Relaxed structures: Ba3MgLa3Se8

One point defect at a time was put into Ba3MgLa3Se8: Se vacancy (6-fold site); Mg-on-Se antisite (5-fold site); La vacancy. The perfect cell has 30 atoms. Its lattice was held, and the atoms relaxed.

A neutral Se vacancy (6-fold site) in Ba3MgLa3Se8 (R-3m), 30-atom cell, relaxed in r2SCAN:
{"group": "R3m", "cell": {"a": 8.722, "c": 45.188}, "sites": [["Ba", "9b", 0.0002, 0.5001, 0.7499], ["Ba", "9b", 0.1689, 0.3378, 0.5831], ["La", "9b", 0.0021, 0.5011, 0.5003], ["La", "9b", 0.1668, 0.3337, 0.3332], ["Mg", "3a", 0, 0, 0], ["Mg", "3a", 0, 0, 0.5001], ["Se", "3a", 0, 0, 0.1294], ["Se", "3a", 0, 0, 0.3713], ["Se", "3a", 0, 0, 0.6274], ["Se", "9b", 0.0157, 0.5078, 0.1318], ["Se", "9b", 0.0168, 0.5084, 0.6311], ["Se", "9b", 0.1747, 0.3493, 0.2021], ["Se", "9b", 0.1747, 0.3493, 0.7019]]}

A neutral Se vacancy (6-fold site) in Ba3MgLa3Se8 (R-3m), 30-atom cell, relaxed in PBEsol:
{"group": "R3m", "cell": {"a": 8.603, "c": 44.621}, "sites": [["Ba", "9b", 0.0046, 0.5023, 0.7502], ["Ba", "9b", 0.1668, 0.3336, 0.5834], ["La", "9b", 0.0004, 0.5002, 0.0001], ["La", "9b", 0.1676, 0.3353, 0.833], ["Mg", "3a", 0, 0, 0.4999], ["Mg", "3a", 0, 0, 0.9999], ["Se", "3a", 0, 0, 0.3727], ["Se", "3a", 0, 0, 0.6286], ["Se", "3a", 0, 0, 0.8704], ["Se", "9b", 0.0148, 0.5074, 0.1311], ["Se", "9b", 0.0149, 0.5074, 0.6312], ["Se", "9b", 0.1738, 0.3477, 0.2018], ["Se", "9b", 0.1745, 0.3489, 0.7024]]}

A neutral Mg-on-Se antisite (5-fold site) in Ba3MgLa3Se8 (R-3m), 30-atom cell, relaxed in r2SCAN:
30
Lattice="-4.3609 7.5532 0 4.3609 7.5532 0 0 -5.0355 -15.0627" pbc="T T T"
La -2.127 -1.293 -15.018
Mg -4.308 2.487 -15.014
La 0.057 2.489 -15.018
La -2.13 6.265 -14.995
Se 0.047 -2.691 -13.418
Se -2.213 1.278 -13.442
Se 2.354 1.304 -13.418
Se 0.074 4.993 -13.292
Ba -2.121 3.693 -11.295
Ba 0.102 7.543 -11.295
Ba 2.26 3.731 -11.232
Se -2.32 6.375 -9.486
Se 0.097 10.015 -9.224
Se 0.071 2.842 -8.875
Se 1.935 6.071 -8.875
Mg -0.632 5.401 -7.84
La -4.196 5.065 -7.566
La -2.124 8.654 -7.566
La -2.148 1.24 -7.459
Mg 1.583 4.122 -6.729
Se -1.997 3.891 -5.937
Se -0.008 7.337 -5.937
Se 0.033 -0.019 -5.751
Ba 0.014 2.465 -3.66
Ba -2.156 6.28 -3.698
Ba 2.233 6.309 -3.66
Se 0.054 5.004 -1.677
Se -2.235 8.735 -1.556
Se 2.32 8.732 -1.581
Se 0.04 12.675 -1.556

A neutral Mg-on-Se antisite (5-fold site) in Ba3MgLa3Se8 (R-3m), 30-atom cell, relaxed in PBEsol:
30
Lattice="-4.3015 7.4504 0 4.3015 7.4504 0 0 -4.9669 -14.8736" pbc="T T T"
La -2.099 -1.268 -14.815
Mg -4.246 2.451 -14.823
La 0.049 2.452 -14.815
La -2.098 6.178 -14.805
Se -2.185 1.262 -13.255
Se 0.049 -2.645 -13.243
Se 2.315 1.28 -13.243
Se 0.069 4.927 -13.117
Ba -2.099 3.646 -11.151
Ba 0.094 7.445 -11.151
Ba 2.23 3.679 -11.102
Se -2.368 6.334 -9.405
Se 0.077 9.889 -9.085
Se 0.081 2.769 -8.814
Se 1.944 5.996 -8.814
Mg -0.598 5.312 -7.907
La -4.144 4.994 -7.462
La -2.096 8.543 -7.462
La -2.099 1.212 -7.376
Mg 1.448 4.131 -6.435
Se -1.889 3.845 -5.897
Se 0.027 7.164 -5.897
Se 0.042 -0.024 -5.671
Ba -2.108 6.184 -3.661
Ba 0.001 2.411 -3.577
Ba 2.214 6.244 -3.577
Se 0.056 4.935 -1.646
Se 2.27 8.623 -1.552
Se -2.191 8.614 -1.547
Se 0.048 12.492 -1.547

A neutral La vacancy in Ba3MgLa3Se8 (R-3m), 30-atom cell, relaxed in r2SCAN:
29
Lattice="-4.3609 7.5532 0 4.3609 7.5532 0 0 -5.0355 -15.0627" pbc="T T T"
Se -2.248 1.365 -13.52
Se 2.237 1.365 -13.52
Se -0.006 -2.598 -13.438
Se -0.006 5.062 -13.372
Ba -0.006 7.74 -11.413
Ba -2.179 3.869 -11.134
Ba 2.168 3.869 -11.134
Se -0.006 2.371 -9.253
Se -0.006 10.084 -9.283
Se -1.555 6.236 -9.088
Se 1.544 6.236 -9.088
La -2.155 8.849 -7.497
La 2.144 8.849 -7.497
Mg -0.006 4.839 -7.276
Se -0.006 0.031 -5.871
Se -2.008 3.746 -5.9
Se 1.996 3.746 -5.9
Se -0.006 7.531 -5.781
Ba -2.252 6.188 -3.952
Ba 2.24 6.188 -3.952
Ba -0.006 2.455 -3.826
Se -0.006 5.05 -1.735
Se -2.306 8.757 -1.569
Se 2.294 8.757 -1.569
Se -0.006 12.708 -1.57
La -0.006 7.587 -0.056
Mg -0.006 0.034 -0.019
La -2.172 3.788 -0.015
La 2.161 3.788 -0.015

A neutral La vacancy in Ba3MgLa3Se8 (R-3m), 30-atom cell, relaxed in PBEsol:
29
Lattice="-4.3015 7.4504 0 4.3015 7.4504 0 0 -4.9669 -14.8736" pbc="T T T"
Se -0.005 -2.559 -13.26
Se -2.201 1.348 -13.34
Se 2.19 1.348 -13.34
Se -0.005 4.999 -13.203
Ba -0.005 7.65 -11.28
Ba -2.149 3.825 -11.002
Ba 2.138 3.825 -11.002
Se -0.005 9.96 -9.161
Se -0.005 2.361 -9.125
Se -1.508 6.152 -8.98
Se 1.497 6.152 -8.98
La -2.124 8.718 -7.412
La 2.113 8.718 -7.412
Mg -0.005 4.724 -7.173
Se -0.005 0.023 -5.808
Se -2.02 3.676 -5.803
Se 2.009 3.676 -5.803
Se -0.005 7.407 -5.718
Ba -2.22 6.108 -3.896
Ba 2.209 6.108 -3.896
Ba -0.005 2.418 -3.781
Se -0.005 4.985 -1.722
Se -2.27 8.647 -1.562
Se 2.259 8.647 -1.562
Se -0.005 12.542 -1.552
La -0.005 7.492 -0.063
Mg -0.005 0.038 -0.01
La -2.142 3.741 -0.017
La 2.131 3.741 -0.017
